Relaxed structures: GaNbO4

Biaxial strain was applied to GaNbO4 in the (001) plane. Positive strain is tensile. The atoms and the rest of the lattice relaxed, so that the only stress is the imposed one.

GaNbO4 (C2/m), relaxed in r2SCAN+D3(BJ)-ATM:
{"group": "C2/m", "cell": {"a": 12.469, "b": 3.79, "c": 6.612, "beta": 107.89}, "sites": [["Ga", "4i", 0.1976, 0, 0.3161], ["Nb", "4i", 0.1035, 0, 0.7323], ["O", "4i", 0.0545, 0, 0.3653], ["O", "4i", 0.1377, 0, 0.0164], ["O", "4i", 0.1379, 0.5, 0.7021], ["O", "4i", 0.2408, 0.5, 0.3544]]}

GaNbO4 (C2/m), -1.5% biaxial strain in the (001) plane, relaxed in r2SCAN:
{"group": "C2/m", "cell": {"a": 12.303, "b": 3.738, "c": 6.691, "beta": 107.66}, "sites": [["Ga", "4i", 0.1962, 0, 0.3134], ["Nb", "4i", 0.1037, 0, 0.7356], ["O", "4i", 0.0551, 0, 0.3683], ["O", "4i", 0.1357, 0, 0.0157], ["O", "4i", 0.1388, 0.5, 0.7028], ["O", "4i", 0.2396, 0.5, 0.3525]]}

GaNbO4 (C2/m), -1.5% biaxial strain in the (001) plane, relaxed in PBEsol:
{"group": "C2/m", "cell": {"a": 12.338, "b": 3.734, "c": 6.677, "beta": 107.72}, "sites": [["Ga", "4i", 0.1955, 0, 0.3124], ["Nb", "4i", 0.1037, 0, 0.7332], ["O", "4i", 0.0551, 0, 0.3701], ["O", "4i", 0.1349, 0, 0.0142], ["O", "4i", 0.139, 0.5, 0.7029], ["O", "4i", 0.2401, 0.5, 0.3523]]}

GaNbO4 (C2/m), -1.5% biaxial strain in the (001) plane, relaxed in r2SCAN+D3(BJ)-ATM:
{"group": "C2/m", "cell": {"a": 12.282, "b": 3.733, "c": 6.681, "beta": 107.66}, "sites": [["Ga", "4i", 0.1962, 0, 0.3135], ["Nb", "4i", 0.1037, 0, 0.7356], ["O", "4i", 0.0553, 0, 0.3688], ["O", "4i", 0.1354, 0, 0.0161], ["O", "4i", 0.1389, 0.5, 0.703], ["O", "4i", 0.2394, 0.5, 0.3523]]}

GaNbO4 (C2/m), -0.75% biaxial strain in the (001) plane, relaxed in r2SCAN:
{"group": "C2/m", "cell": {"a": 12.397, "b": 3.766, "c": 6.657, "beta": 107.78}, "sites": [["Ga", "4i", 0.1969, 0, 0.3146], ["Nb", "4i", 0.1036, 0, 0.7339], ["O", "4i", 0.0548, 0, 0.3666], ["O", "4i", 0.1368, 0, 0.0159], ["O", "4i", 0.1384, 0.5, 0.7027], ["O", "4i", 0.2402, 0.5, 0.3534]]}

GaNbO4 (C2/m), -0.75% biaxial strain in the (001) plane, relaxed in PBEsol:
{"group": "C2/m", "cell": {"a": 12.432, "b": 3.763, "c": 6.645, "beta": 107.82}, "sites": [["Ga", "4i", 0.1963, 0, 0.3138], ["Nb", "4i", 0.1036, 0, 0.7317], ["O", "4i", 0.0546, 0, 0.3679], ["O", "4i", 0.1362, 0, 0.0145], ["O", "4i", 0.1384, 0.5, 0.7024], ["O", "4i", 0.2408, 0.5, 0.3534]]}

GaNbO4 (C2/m), -0.75% biaxial strain in the (001) plane, relaxed in r2SCAN+D3(BJ)-ATM:
{"group": "C2/m", "cell": {"a": 12.375, "b": 3.761, "c": 6.645, "beta": 107.78}, "sites": [["Ga", "4i", 0.1969, 0, 0.3149], ["Nb", "4i", 0.1036, 0, 0.734], ["O", "4i", 0.0549, 0, 0.367], ["O", "4i", 0.1366, 0, 0.0163], ["O", "4i", 0.1384, 0.5, 0.7026], ["O", "4i", 0.2401, 0.5, 0.3534]]}

GaNbO4 (C2/m), +0.75% biaxial strain in the (001) plane, relaxed in r2SCAN:
{"group": "C2/m", "cell": {"a": 12.584, "b": 3.823, "c": 6.592, "beta": 108.03}, "sites": [["Ga", "4i", 0.1983, 0, 0.3169], ["Nb", "4i", 0.1034, 0, 0.7307], ["O", "4i", 0.0539, 0, 0.3636], ["O", "4i", 0.1374, 0.5, 0.7019], ["O", "4i", 0.1389, 0, 0.0163], ["O", "4i", 0.2417, 0.5, 0.3554]]}

GaNbO4 (C2/m), +0.75% biaxial strain in the (001) plane, relaxed in PBEsol:
{"group": "C2/m", "cell": {"a": 12.62, "b": 3.82, "c": 6.58, "beta": 108.05}, "sites": [["Ga", "4i", 0.1978, 0, 0.316], ["Nb", "4i", 0.1033, 0, 0.7284], ["O", "4i", 0.0537, 0, 0.3644], ["O", "4i", 0.1371, 0.5, 0.7011], ["O", "4i", 0.1385, 0, 0.0149], ["O", "4i", 0.2423, 0.5, 0.3553]]}

GaNbO4 (C2/m), +0.75% biaxial strain in the (001) plane, relaxed in r2SCAN+D3(BJ)-ATM:
{"group": "C2/m", "cell": {"a": 12.562, "b": 3.818, "c": 6.581, "beta": 108.01}, "sites": [["Ga", "4i", 0.1983, 0, 0.317], ["Nb", "4i", 0.1034, 0, 0.7307], ["O", "4i", 0.0541, 0, 0.3638], ["O", "4i", 0.1374, 0.5, 0.7017], ["O", "4i", 0.1387, 0, 0.0166], ["O", "4i", 0.2415, 0.5, 0.3552]]}

GaNbO4 (C2/m), +1.5% biaxial strain in the (001) plane, relaxed in r2SCAN+D3(BJ)-ATM:
{"group": "C2/m", "cell": {"a": 12.656, "b": 3.846, "c": 6.552, "beta": 108.13}, "sites": [["Ga", "4i", 0.1991, 0, 0.3178], ["Nb", "4i", 0.1032, 0, 0.7291], ["O", "4i", 0.0536, 0, 0.3623], ["O", "4i", 0.1368, 0.5, 0.7011], ["O", "4i", 0.1397, 0, 0.0167], ["O", "4i", 0.2423, 0.5, 0.356]]}

GaNbO4 (C2/m), +1.5% biaxial strain in the (001) plane, other dimensions held, relaxed in r2SCAN:
{"group": "C2/m", "cell": {"a": 12.678, "b": 3.851, "c": 6.631, "beta": 108.15}, "sites": [["Ga", "4i", 0.1985, 0, 0.3169], ["Nb", "4i", 0.1035, 0, 0.7307], ["O", "4i", 0.0532, 0, 0.3622], ["O", "4i", 0.1373, 0.5, 0.7021], ["O", "4i", 0.1397, 0, 0.0156], ["O", "4i", 0.2426, 0.5, 0.3568]]}

GaNbO4 (C2/m), +1.5% biaxial strain in the (001) plane, other dimensions held, relaxed in PBEsol:
{"group": "C2/m", "cell": {"a": 12.714, "b": 3.848, "c": 6.62, "beta": 108.19}, "sites": [["Ga", "4i", 0.198, 0, 0.3159], ["Nb", "4i", 0.1034, 0, 0.7283], ["O", "4i", 0.053, 0, 0.3633], ["O", "4i", 0.1369, 0.5, 0.7016], ["O", "4i", 0.1394, 0, 0.0141], ["O", "4i", 0.2432, 0.5, 0.3566]]}

GaNbO4 (C2/m), +1.5% biaxial strain in the (001) plane, other dimensions held, relaxed in r2SCAN+D3(BJ)-ATM:
{"group": "C2/m", "cell": {"a": 12.656, "b": 3.846, "c": 6.622, "beta": 108.15}, "sites": [["Ga", "4i", 0.1984, 0, 0.317], ["Nb", "4i", 0.1035, 0, 0.7307], ["O", "4i", 0.0534, 0, 0.3625], ["O", "4i", 0.1373, 0.5, 0.7021], ["O", "4i", 0.1396, 0, 0.0158], ["O", "4i", 0.2424, 0.5, 0.3565]]}
